Relaxed structures: CoNiGeSi

Biaxial strain was applied to CoNiGeSi in the (001) plane. Positive strain is tensile. Indices refer to the conventional cell of the ordered crystal (P21). The atoms and the rest of the lattice relaxed, so that the only stress is the imposed one.

CoNiGeSi (P21), -2% biaxial strain in the (001) plane, relaxed in PBE (GPAW):
{"group": "P2_1", "cell": {"a": 4.488, "b": 4.468, "c": 4.702, "beta": 90.7}, "sites": [["Co", "2a", 0.3988, 0.1395, 0.3433], ["Ge", "2a", 0.0974, 0.8475, 0.6557], ["Ni", "2a", 0.1066, 0.3581, 0.8663], ["Si", "2a", 0.4132, 0.6549, 0.1592]]}

CoNiGeSi (P21), -1% biaxial strain in the (001) plane, relaxed in PBE (GPAW):
{"group": "P2_1", "cell": {"a": 4.534, "b": 4.513, "c": 4.643, "beta": 90.63}, "sites": [["Co", "2a", 0.3976, 0.1401, 0.3445], ["Ge", "2a", 0.0978, 0.8463, 0.6557], ["Ni", "2a", 0.1083, 0.3578, 0.8648], ["Si", "2a", 0.4137, 0.6557, 0.1588]]}

CoNiGeSi (P21), +1% biaxial strain in the (001) plane, relaxed in PBE (GPAW):
{"group": "P2_1", "cell": {"a": 4.541, "b": 4.604, "c": 4.625, "beta": 90.41}, "sites": [["Co", "2a", 0.348, 0.3594, 0.3945], ["Ge", "2a", 0.3442, 0.156, 0.902], ["Ni", "2a", 0.1363, 0.6418, 0.8871], ["Si", "2a", 0.1578, 0.8428, 0.4156]]}

CoNiGeSi (P21), +2% biaxial strain in the (001) plane, relaxed in PBE (GPAW):
{"group": "P2_1", "cell": {"a": 4.498, "b": 4.65, "c": 4.671, "beta": 90.38}, "sites": [["Co", "2a", 0.3501, 0.36, 0.3928], ["Ge", "2a", 0.3444, 0.1569, 0.9022], ["Ni", "2a", 0.1361, 0.6407, 0.8841], ["Si", "2a", 0.1572, 0.8423, 0.4172]]}

CoNiGeSi (P21), +2% biaxial strain in the (001) plane, other dimensions held, relaxed in PBE (GPAW):
{"group": "P2_1", "cell": {"a": 4.589, "b": 4.65, "c": 4.671, "beta": 90.52}, "sites": [["Co", "2a", 0.3498, 0.3628, 0.3928], ["Ge", "2a", 0.3437, 0.1565, 0.9028], ["Ni", "2a", 0.133, 0.6384, 0.8834], ["Si", "2a", 0.1587, 0.8423, 0.4175]]}
